Relaxed structures: GeSi3O8

In GeSi3O8, one Si atom in 6 (site 1 of 2) was replaced by B or Ag. All runs used one cell of 24 atoms, in which the atoms and the lattice relaxed.

B substituting for Si (site 1 of 2) in GeSi3O8 (Cmmm), 1 in 6, relaxed in r2SCAN (VASP):
24
Lattice="-6.029 0 -0.035 0 -6.0039 0 3.0462 3.0019 5.4859" pbc="T T T"
O -4.95 -0.002 1.211
O -4.22 -3.003 1.268
O -1.829 -3.003 1.266
O -1.296 -0.002 1.306
Si -0.003 -3.003 1.363
B -2.578 -0.002 1.825
O -0.01 -4.117 2.718
Ge -3.005 -3.003 2.67
O -0.01 -1.89 2.718
O -2.965 -1.081 2.698
Ge 0.062 -0.002 2.702
O -2.965 1.078 2.698
O -1.83 -3.003 4.125
O 1.842 -3.003 4.148
Si -3.015 -0.002 4.143
O -1.204 -0.002 4.112
O 1.242 -0.002 4.124
Si -0.014 -3.003 4.195
O 0.012 -1.755 5.356
Si 0.004 -0.002 5.418
O 0.012 1.752 5.356
Si 3.02 -3.003 5.467
O 3.01 -1.163 5.48
O 3.01 1.16 5.48

Ag substituting for Si (site 1 of 2) in GeSi3O8 (Cmmm), 1 in 6, spin-polarized, relaxed in r2SCAN (VASP):
24
Lattice="-6.1079 0 0 0 -6.0822 0 3.0539 3.0411 5.5872" pbc="T T T"
O 0 -4.201 0.023
O 0 -1.881 0.023
O -4.235 -3.041 1.332
O -1.873 -3.041 1.332
O -5.026 0 1.331
O -1.082 0 1.331
Si 0 -3.041 1.373
Ag -3.054 0 1.373
O 0 -4.159 2.77
Ge -3.054 -3.041 2.809
O 0 -1.923 2.77
Ge 0 0 2.83
O -3.054 -1.191 2.999
O -3.054 1.191 2.999
Si 0 -3.041 4.152
O -1.208 0 4.248
O 1.208 0 4.248
O -1.848 -3.041 4.265
O 1.848 -3.041 4.265
Si -3.054 0 4.278
O 0 -1.789 5.385
O 0 1.789 5.385
Si -3.054 -3.041 5.55
Si 0 0 5.564
